Relaxed structures: VN

In VN, every V atom was replaced by Sc, Ti, Zr or Ta. Each began in the structure of VN, and the atoms and the lattice relaxed within its symmetry.

TaN (Fm-3m), held on the lattice of VN, relaxed in PBEsol (GPAW):
{"group": "Fm-3m", "cell": {"a": 4.088}, "sites": [["N", "4a", 0, 0, 0], ["Ta", "4b", 0, 0, 0.5]]}
